Relaxed structures: In2Al

Films of In2Al with (010) faces were cut to different thicknesses. Each has the bulk's composition, and bare surfaces. The in-plane lattice was held at the bulk's, and all atoms relaxed.

In2Al (Fddd), relaxed in r2SCAN:
{"group": "Fddd", "origin": 2, "cell": {"a": 5.692, "b": 9.46, "c": 20.818}, "sites": [["Al", "16g", 0.125, 0.125, 0.5033], ["In", "16f", 0.125, 0.2994, 0.625], ["In", "16g", 0.125, 0.125, 0.0505]]}

In2Al (Fddd), relaxed in PBEsol:
{"group": "Fddd", "origin": 2, "cell": {"a": 5.659, "b": 9.436, "c": 20.661}, "sites": [["Al", "16g", 0.125, 0.125, 0.5033], ["In", "16f", 0.125, 0.3001, 0.625], ["In", "16g", 0.125, 0.125, 0.0504]]}

The (010) surface of In2Al (Fddd), 4.8 Å film, relaxed in r2SCAN:
12
Lattice="10.7902 0.1244 0 -1.5645 5.4729 0 0 0 16.8514" pbc="T T F"
In 7.731 2.088 6.799
In 1.495 3.509 6.799
Al 2.674 0.911 7.156
Al 6.552 4.686 7.156
In 5.395 0.062 7.734
In 0 0 7.886
In 4.613 2.799 8.965
In -0.782 2.736 9.118
Al 1.939 1.887 9.696
Al 7.287 3.71 9.696
In 7.672 0.835 10.052
In 1.553 4.762 10.052

The (010) surface of In2Al (Fddd), 4.8 Å film, relaxed in PBEsol:
12
Lattice="10.7106 0.1191 0 -1.5553 5.4408 0 0 0 16.8514" pbc="T T F"
In 7.901 2.105 6.896
In 1.254 3.455 6.896
Al 2.613 0.924 7.13
Al 6.542 4.636 7.13
In 5.355 0.06 7.395
In 0 0 8.077
In 4.578 2.78 8.774
In -0.778 2.72 9.456
Al 1.964 1.856 9.721
Al 7.191 3.704 9.721
In 7.387 0.794 9.956
In 1.768 4.766 9.956

The (010) surface of In2Al (Fddd), 7.2 Å film, relaxed in r2SCAN:
18
Lattice="10.7902 0.1244 0 -1.5645 5.4729 0 0 0 19.2671" pbc="T T F"
In 5.395 0.062 6.837
Al 2.479 0.708 7.29
In 8.509 2.377 7.265
In 0.717 3.22 7.265
Al 6.747 4.89 7.29
In 4.613 2.799 7.942
In 0 0 8.908
In 6.925 0.5 9.634
Al 2.177 2.102 9.634
Al 7.049 3.495 9.634
In 2.3 5.098 9.634
In -0.782 2.736 10.359
In 4.613 2.799 11.325
In 1.528 0.382 12.002
Al 7.53 2.151 11.977
Al 1.696 3.446 11.977
In 7.697 5.215 12.002
In 5.395 0.062 12.43

The (010) surface of In2Al (Fddd), 7.2 Å film, relaxed in PBEsol:
18
Lattice="10.7106 0.1191 0 -1.5553 5.4408 0 0 0 19.2671" pbc="T T F"
In 5.355 0.06 6.849
Al 2.462 0.731 7.258
In 8.446 2.331 7.292
In 0.709 3.229 7.292
Al 6.693 4.829 7.258
In 4.578 2.78 7.97
In 0 0 8.886
In 6.887 0.497 9.634
Al 2.145 2.084 9.634
Al 7.011 3.475 9.634
In 2.269 5.063 9.634
In -0.778 2.72 10.381
In 4.578 2.78 11.297
In 1.531 0.354 11.975
Al 7.456 2.159 12.009
Al 1.699 3.401 12.009
In 7.624 5.206 11.975
In 5.355 0.06 12.418

The (010) surface of In2Al (Fddd), 9.7 Å film, relaxed in r2SCAN:
24
Lattice="10.7902 0.1244 0 -1.5645 5.4729 0 0 0 21.6827" pbc="T T F"
In 5.395 0.062 6.905
In 8.431 2.424 7.241
In 0.795 3.173 7.241
Al 2.484 0.675 7.375
Al 6.742 4.922 7.375
In 4.613 2.799 8.001
In 0 0 8.805
Al 2.209 2.137 9.68
Al 7.016 3.461 9.68
In 6.893 0.471 9.792
In 2.333 5.127 9.792
In -0.782 2.736 10.262
In 4.613 2.799 11.42
In 1.498 0.408 11.891
In 7.728 5.189 11.891
Al 7.605 2.199 12.002
Al 1.621 3.398 12.002
In 5.395 0.062 12.878
In -0.782 2.736 13.682
Al 7.879 0.738 14.307
Al 1.347 4.86 14.307
In 3.036 2.362 14.442
In 6.19 3.236 14.442
In 0 0 14.777

The (010) surface of In2Al (Fddd), 9.7 Å film, relaxed in PBEsol:
24
Lattice="10.7106 0.1191 0 -1.5553 5.4408 0 0 0 21.6827" pbc="T T F"
In 5.355 0.06 6.914
Al 2.456 0.711 7.345
In 8.387 2.357 7.277
In 0.769 3.203 7.277
Al 6.699 4.848 7.345
In 4.578 2.78 8.039
In 0 0 8.808
Al 2.172 2.122 9.678
Al 6.983 3.438 9.678
In 6.852 0.458 9.782
In 2.303 5.102 9.782
In -0.778 2.72 10.274
In 4.578 2.78 11.408
In 1.497 0.398 11.901
In 7.659 5.161 11.901
Al 7.528 2.181 12.005
Al 1.628 3.378 12.005
In 5.355 0.06 12.875
In -0.778 2.72 13.644
Al 7.811 0.771 14.338
Al 1.344 4.789 14.338
In 3.031 2.298 14.406
In 6.124 3.262 14.406
In 0 0 14.769
